Relaxed structures: Ga2Al2AsSb3

One point defect at a time was put into Ga2Al2AsSb3: Al vacancy; As-on-Ga antisite (next to 2 As and 2 Sb); Sb-on-As antisite. The perfect cell has 32 atoms. Its lattice was held, and the atoms relaxed.

A neutral Al vacancy in Ga2Al2AsSb3 (Pmm2), 32-atom cell, relaxed in r2SCAN:
31
Lattice="8.5547 0 -6.018 -8.5547 0 -6.018 0 8.5441 6.018" pbc="T T T"
Ga -2.073 0.002 -9.064
Ga 2.073 0.002 -9.064
As 0 4.25 -7.479
Al 0 2.17 -6.125
Al -4.291 2.258 -6.081
Al 4.291 2.258 -6.081
Al 0 6.283 -6.047
Sb -6.437 2.232 -4.5
Sb -2.129 2.169 -4.526
Sb 2.129 2.169 -4.526
Sb 6.437 2.232 -4.5
Sb -2.239 6.338 -4.517
Sb 2.239 6.338 -4.517
Ga -2.058 4.256 -2.856
Ga 2.058 4.256 -2.856
Ga -6.444 4.317 -2.848
Ga 6.444 4.317 -2.848
As -4.235 4.272 -1.528
As 4.235 4.272 -1.528
As 0 4.43 -1.462
Sb -4.254 8.528 -1.534
Sb 4.254 8.528 -1.534
Sb 0 0.047 -1.43
Sb 0 8.355 -1.41
Al 0 2.386 -0.091
Al -4.088 6.276 -0.073
Al 4.088 6.276 -0.073
Sb -1.758 6.358 1.473
Sb 1.758 6.358 1.473
Ga -2.088 8.518 2.969
Ga 2.088 8.518 2.969

A neutral Al vacancy in Ga2Al2AsSb3 (Pmm2), 32-atom cell, relaxed in PBEsol:
31
Lattice="8.5273 0 -5.9937 -8.5273 0 -5.9937 0 8.5279 5.9937" pbc="T T T"
As 0 4.239 -7.462
Al 0 2.151 -6.117
Al -4.276 2.254 -6.058
Al 4.276 2.254 -6.058
Al 0 6.27 -6.022
Sb -6.426 2.222 -4.469
Sb -2.115 2.169 -4.492
Sb 2.115 2.169 -4.492
Sb 6.426 2.222 -4.469
Sb -2.233 6.323 -4.493
Sb 2.233 6.323 -4.493
Ga -2.044 8.524 -3.015
Ga 2.044 8.524 -3.015
Ga -6.421 4.337 -2.857
Ga 6.421 4.337 -2.857
Ga -2.034 4.253 -2.823
Ga 2.034 4.253 -2.823
As -4.223 4.27 -1.53
As 4.223 4.27 -1.53
Sb -4.244 8.51 -1.53
Sb 4.244 8.51 -1.53
Sb 0 0.048 -1.431
As 0 4.51 -1.391
Sb 0 8.268 -1.337
Al 0 2.396 -0.114
Al -4.069 6.265 -0.062
Al 4.069 6.265 -0.062
Sb -1.697 6.34 1.403
Sb 1.697 6.34 1.403
Ga -2.083 8.472 2.933
Ga 2.083 8.472 2.933

A neutral As-on-Ga antisite (next to 2 As and 2 Sb) in Ga2Al2AsSb3 (Pmm2), 32-atom cell, relaxed in r2SCAN:
{"group": "Fmm2", "cell": {"a": 17.088, "b": 17.109, "c": 12.036}, "sites": [["Al", "16e", 0.1165, 0.1261, 0.3794], ["Al", "16e", 0.1175, 0.1275, 0.8816], ["As", "4a", 0, 0, 0.1039], ["As", "8c", 0, 0.1209, 0.5002], ["As", "8c", 0, 0.1398, 0.9991], ["Ga", "4a", 0, 0, 0.6155], ["Ga", "8b", 0.25, 0.25, 0.127], ["Ga", "8c", 0, 0.2419, 0.6135], ["Ga", "8d", 0.249, 0, 0.6291], ["Sb", "8d", 0.1207, 0, 0.7542], ["Sb", "8d", 0.1211, 0, 0.2508], ["Sb", "16e", 0.1219, 0.2496, 0.748], ["Sb", "16e", 0.2491, 0.1245, 0.4993]]}

A neutral As-on-Ga antisite (next to 2 As and 2 Sb) in Ga2Al2AsSb3 (Pmm2), 32-atom cell, relaxed in PBEsol:
{"group": "Fmm2", "cell": {"a": 17.055, "b": 17.056, "c": 11.987}, "sites": [["Al", "16e", 0.1262, 0.1165, 0.3709], ["Al", "16e", 0.1273, 0.1174, 0.8681], ["As", "4a", 0, 0, 0.6469], ["As", "8d", 0.1208, 0, 0.2495], ["As", "8d", 0.139, 0, 0.7495], ["Ga", "4a", 0, 0, 0.1344], ["Ga", "8b", 0.25, 0.25, 0.1234], ["Ga", "8c", 0, 0.2489, 0.1208], ["Ga", "8d", 0.2417, 0, 0.1363], ["Sb", "8c", 0, 0.1207, 0.9959], ["Sb", "8c", 0, 0.121, 0.4997], ["Sb", "16e", 0.1244, 0.249, 0.251], ["Sb", "16e", 0.2494, 0.1219, 0.0022]]}

A neutral Sb-on-As antisite in Ga2Al2AsSb3 (Pmm2), 32-atom cell, relaxed in r2SCAN:
{"group": "Fmm2", "cell": {"a": 17.088, "b": 17.109, "c": 12.036}, "sites": [["Al", "8d", 0.1166, 0, 0.2546], ["Al", "8d", 0.1254, 0, 0.7478], ["Al", "16e", 0.118, 0.2497, 0.756], ["As", "4a", 0, 0, 0.375], ["As", "8c", 0, 0.2477, 0.3754], ["Ga", "8c", 0, 0.1238, 0.488], ["Ga", "8c", 0, 0.1316, 0.9936], ["Ga", "16e", 0.2495, 0.1259, 0.0028], ["Sb", "4a", 0, 0, 0.8751], ["Sb", "8b", 0.25, 0.25, 0.3744], ["Sb", "8d", 0.2475, 0, 0.3757], ["Sb", "16e", 0.1221, 0.126, 0.1263], ["Sb", "16e", 0.1222, 0.1263, 0.6226]]}

A neutral Sb-on-As antisite in Ga2Al2AsSb3 (Pmm2), 32-atom cell, relaxed in PBEsol:
{"group": "Fmm2", "cell": {"a": 17.055, "b": 17.056, "c": 11.987}, "sites": [["Al", "8c", 0, 0.1166, 0.2454], ["Al", "8c", 0, 0.1255, 0.7521], ["Al", "16e", 0.2497, 0.118, 0.744], ["As", "4a", 0, 0, 0.1246], ["As", "8d", 0.2476, 0, 0.1242], ["Ga", "8d", 0.1237, 0, 0.012], ["Ga", "8d", 0.1316, 0, 0.5065], ["Ga", "16e", 0.1259, 0.2495, 0.4971], ["Sb", "4a", 0, 0, 0.6248], ["Sb", "8b", 0.25, 0.25, 0.1258], ["Sb", "8c", 0, 0.2474, 0.1242], ["Sb", "16e", 0.126, 0.1221, 0.3739], ["Sb", "16e", 0.1263, 0.1221, 0.8775]]}
